Relaxed structures: In2Ga4SeS5

In In2Ga4SeS5, a fraction x of the In atoms was replaced by Al. Every composition used one cell of 12 atoms with 2 of these sites, and the atoms and the lattice relaxed.

In2Ga4SeS5 (Cm), relaxed in HSE06+D3 (VASP):
{"group": "Cm", "cell": {"a": 19.257, "b": 3.7, "c": 9.238, "beta": 118.12}, "sites": [["Ga", "2a", 0.0339, 0, 0.1514], ["Ga", "2a", 0.2063, 0.5, 0.1704], ["Ga", "2a", 0.3704, 0, 0.1697], ["Ga", "2a", 0.4648, 0.5, 0.8485], ["In", "2a", 0.1328, 0.5, 0.8499], ["In", "2a", 0.3, 0, 0.8486], ["S", "2a", 0.0086, 0.5, 0.2802], ["S", "2a", 0.1743, 0, 0.2861], ["S", "2a", 0.3299, 0.5, 0.7065], ["S", "2a", 0.3452, 0.5, 0.2973], ["S", "2a", 0.4861, 0, 0.7207], ["Se", "2a", 0.1478, 0, 0.6706]]}

AlInGa4SeS5 (Cm), relaxed in rev-vdW-DF2 (VASP):
{"group": "Cm", "cell": {"a": 19.043, "b": 3.685, "c": 8.994, "beta": 117.89}, "sites": [["Al", "2a", 0.1263, 0.5, 0.4204], ["Ga", "2a", 0.0358, 0, 0.9122], ["Ga", "2a", 0.2007, 0.5, 0.2518], ["Ga", "2a", 0.3731, 0, 0.566], ["Ga", "2a", 0.465, 0.5, 0.0814], ["In", "2a", 0.3027, 0, 0.7543], ["S", "2a", 0.0127, 0.5, 0.7276], ["S", "2a", 0.1759, 0, 0.0634], ["S", "2a", 0.3274, 0.5, 0.9644], ["S", "2a", 0.3441, 0.5, 0.3829], ["S", "2a", 0.4909, 0, 0.2647], ["Se", "2a", 0.1452, 0, 0.611]]}

AlInGa4SeS5 (Cm), relaxed in r2SCAN+D3(BJ) (VASP):
{"group": "Cm", "cell": {"a": 18.99, "b": 3.658, "c": 8.987, "beta": 118.13}, "sites": [["Al", "2a", 0.3734, 0, 0.1669], ["Ga", "2a", 0.0346, 0, 0.1494], ["Ga", "2a", 0.1273, 0.5, 0.8217], ["Ga", "2a", 0.2995, 0, 0.8516], ["Ga", "2a", 0.4646, 0.5, 0.841], ["In", "2a", 0.1969, 0.5, 0.1481], ["S", "2a", 0.0081, 0.5, 0.2783], ["S", "2a", 0.1569, 0, 0.6991], ["S", "2a", 0.1715, 0, 0.3059], ["S", "2a", 0.3252, 0.5, 0.7162], ["S", "2a", 0.4883, 0, 0.7054], ["Se", "2a", 0.3537, 0.5, 0.3165]]}

Al2Ga4SeS5 (Cm), relaxed in rev-vdW-DF2 (VASP):
{"group": "Cm", "cell": {"a": 18.864, "b": 3.636, "c": 8.893, "beta": 118.06}, "sites": [["Al", "2a", 0.1271, 0.5, 0.4174], ["Al", "2a", 0.2989, 0, 0.7635], ["Ga", "2a", 0.0382, 0, 0.9088], ["Ga", "2a", 0.2016, 0.5, 0.2474], ["Ga", "2a", 0.3657, 0, 0.579], ["Ga", "2a", 0.469, 0.5, 0.0828], ["S", "2a", 0.0093, 0.5, 0.7219], ["S", "2a", 0.1788, 0, 0.0576], ["S", "2a", 0.3266, 0.5, 0.9436], ["S", "2a", 0.3436, 0.5, 0.3912], ["S", "2a", 0.4892, 0, 0.2687], ["Se", "2a", 0.152, 0, 0.618]]}

Al2Ga4SeS5 (Cm), relaxed in r2SCAN+D3(BJ) (VASP):
{"group": "Cm", "cell": {"a": 18.758, "b": 3.611, "c": 8.875, "beta": 117.97}, "sites": [["Al", "2a", 0.1275, 0.5, 0.8375], ["Al", "2a", 0.2994, 0, 0.8356], ["Ga", "2a", 0.0376, 0, 0.1662], ["Ga", "2a", 0.2011, 0.5, 0.1545], ["Ga", "2a", 0.3657, 0, 0.152], ["Ga", "2a", 0.4692, 0.5, 0.8559], ["S", "2a", 0.0085, 0.5, 0.2934], ["S", "2a", 0.1776, 0, 0.2958], ["S", "2a", 0.3276, 0.5, 0.7131], ["S", "2a", 0.3425, 0.5, 0.2924], ["S", "2a", 0.4901, 0, 0.7134], ["Se", "2a", 0.1533, 0, 0.6902]]}
